Relaxed structures: Cd6SSe5

In Cd6SSe5, every Cd atom was replaced by Mg, Zn, Hg or Pb. Each began in the structure of Cd6SSe5, and the atoms and the lattice relaxed within its symmetry.

Cd6SSe5 (Cm), relaxed in LDA (CP2K):
{"group": "Cm", "cell": {"a": 15.7, "b": 4.241, "c": 10.104, "beta": 105.54}, "sites": [["Cd", "2a", 0.061, 0, 0.6146], ["Cd", "2a", 0.1105, 0, 0.2208], ["Cd", "2a", 0.2209, 0.5, 0.9358], ["Cd", "2a", 0.2747, 0.5, 0.5609], ["Cd", "2a", 0.3876, 0, 0.2801], ["Cd", "2a", 0.4443, 0, 0.8887], ["S", "2a", 0.1519, 0.5, 0.6799], ["Se", "2a", 0.0983, 0.5, 0.0674], ["Se", "2a", 0.2623, 0, 0.4063], ["Se", "2a", 0.3185, 0, 0.0132], ["Se", "2a", 0.4317, 0.5, 0.7344], ["Se", "2a", 0.4867, 0.5, 0.3496]]}

Mg6SSe5 (Cm), relaxed in PBE (GPAW):
{"group": "Cm", "cell": {"a": 15.435, "b": 4.22, "c": 9.98, "beta": 104.66}, "sites": [["Mg", "2a", 0.0634, 0, 0.6144], ["Mg", "2a", 0.1111, 0, 0.2203], ["Mg", "2a", 0.2209, 0.5, 0.9339], ["Mg", "2a", 0.2749, 0.5, 0.561], ["Mg", "2a", 0.3882, 0, 0.2793], ["Mg", "2a", 0.4449, 0, 0.8877], ["S", "2a", 0.1519, 0.5, 0.681], ["Se", "2a", 0.0972, 0.5, 0.0678], ["Se", "2a", 0.2612, 0, 0.4075], ["Se", "2a", 0.3172, 0, 0.013], ["Se", "2a", 0.4315, 0.5, 0.7348], ["Se", "2a", 0.486, 0.5, 0.3509]]}

Zn6SSe5 (Cm), relaxed in PBE (GPAW):
{"group": "Cm", "cell": {"a": 14.893, "b": 4.014, "c": 9.574, "beta": 105.67}, "sites": [["S", "2a", 0.1524, 0.5, 0.6802], ["Se", "2a", 0.0981, 0.5, 0.0672], ["Se", "2a", 0.2624, 0, 0.4064], ["Se", "2a", 0.3183, 0, 0.0122], ["Se", "2a", 0.4318, 0.5, 0.7346], ["Se", "2a", 0.487, 0.5, 0.3497], ["Zn", "2a", 0.0616, 0, 0.6154], ["Zn", "2a", 0.1106, 0, 0.221], ["Zn", "2a", 0.2202, 0.5, 0.9346], ["Zn", "2a", 0.2739, 0.5, 0.5615], ["Zn", "2a", 0.3876, 0, 0.2801], ["Zn", "2a", 0.4443, 0, 0.8888]]}

Zn6SSe5 (Cm), relaxed in LDA (CP2K):
{"group": "Cm", "cell": {"a": 14.533, "b": 3.911, "c": 9.338, "beta": 105.78}, "sites": [["S", "2a", 0.1524, 0.5, 0.68], ["Se", "2a", 0.0983, 0.5, 0.0671], ["Se", "2a", 0.2625, 0, 0.4065], ["Se", "2a", 0.3183, 0, 0.0121], ["Se", "2a", 0.432, 0.5, 0.7344], ["Se", "2a", 0.4871, 0.5, 0.3497], ["Zn", "2a", 0.0619, 0, 0.6157], ["Zn", "2a", 0.1105, 0, 0.2211], ["Zn", "2a", 0.22, 0.5, 0.9344], ["Zn", "2a", 0.2738, 0.5, 0.5619], ["Zn", "2a", 0.3875, 0, 0.2801], ["Zn", "2a", 0.4442, 0, 0.8889]]}

Hg6SSe5 (Cm), relaxed in PBE (GPAW):
{"group": "Cm", "cell": {"a": 16.286, "b": 4.403, "c": 10.49, "beta": 105.49}, "sites": [["Hg", "2a", 0.0611, 0, 0.6143], ["Hg", "2a", 0.1107, 0, 0.22], ["Hg", "2a", 0.2211, 0.5, 0.9344], ["Hg", "2a", 0.2751, 0.5, 0.5612], ["Hg", "2a", 0.3877, 0, 0.2809], ["Hg", "2a", 0.444, 0, 0.8891], ["S", "2a", 0.1519, 0.5, 0.6799], ["Se", "2a", 0.0981, 0.5, 0.0671], ["Se", "2a", 0.262, 0, 0.4066], ["Se", "2a", 0.3182, 0, 0.0137], ["Se", "2a", 0.4317, 0.5, 0.7351], ["Se", "2a", 0.4868, 0.5, 0.3496]]}

Hg6SSe5 (Cm), relaxed in LDA (CP2K):
{"group": "Cm", "cell": {"a": 15.803, "b": 4.27, "c": 10.176, "beta": 105.57}, "sites": [["Hg", "2a", 0.0613, 0, 0.6144], ["Hg", "2a", 0.1103, 0, 0.2199], ["Hg", "2a", 0.2212, 0.5, 0.934], ["Hg", "2a", 0.2749, 0.5, 0.5618], ["Hg", "2a", 0.3872, 0, 0.2811], ["Hg", "2a", 0.4442, 0, 0.8892], ["S", "2a", 0.1516, 0.5, 0.6795], ["Se", "2a", 0.0987, 0.5, 0.0669], ["Se", "2a", 0.2619, 0, 0.4068], ["Se", "2a", 0.3185, 0, 0.0138], ["Se", "2a", 0.432, 0.5, 0.7348], ["Se", "2a", 0.4867, 0.5, 0.3494]]}

Hg6SSe5 (Cm), held on the lattice of Cd6SSe5, relaxed in PBE (GPAW):
{"group": "Cm", "cell": {"a": 16.044, "b": 4.343, "c": 10.336, "beta": 105.35}, "sites": [["Hg", "2a", 0.0616, 0, 0.6142], ["Hg", "2a", 0.1102, 0, 0.2193], ["Hg", "2a", 0.2214, 0.5, 0.9336], ["Hg", "2a", 0.2755, 0.5, 0.5616], ["Hg", "2a", 0.3874, 0, 0.2817], ["Hg", "2a", 0.444, 0, 0.8893], ["S", "2a", 0.1517, 0.5, 0.6795], ["Se", "2a", 0.0984, 0.5, 0.0667], ["Se", "2a", 0.2613, 0, 0.4067], ["Se", "2a", 0.3182, 0, 0.0144], ["Se", "2a", 0.432, 0.5, 0.735], ["Se", "2a", 0.4866, 0.5, 0.3498]]}

Hg6SSe5 (Cm), held on the lattice of Cd6SSe5, relaxed in LDA (CP2K):
{"group": "Cm", "cell": {"a": 15.699, "b": 4.241, "c": 10.103, "beta": 105.53}, "sites": [["Hg", "2a", 0.0615, 0, 0.6143], ["Hg", "2a", 0.1099, 0, 0.2195], ["Hg", "2a", 0.2214, 0.5, 0.9334], ["Hg", "2a", 0.2751, 0.5, 0.5622], ["Hg", "2a", 0.387, 0, 0.2818], ["Hg", "2a", 0.4442, 0, 0.8895], ["S", "2a", 0.1515, 0.5, 0.6792], ["Se", "2a", 0.0989, 0.5, 0.0666], ["Se", "2a", 0.2614, 0, 0.4069], ["Se", "2a", 0.3186, 0, 0.0142], ["Se", "2a", 0.4322, 0.5, 0.7347], ["Se", "2a", 0.4865, 0.5, 0.3494]]}
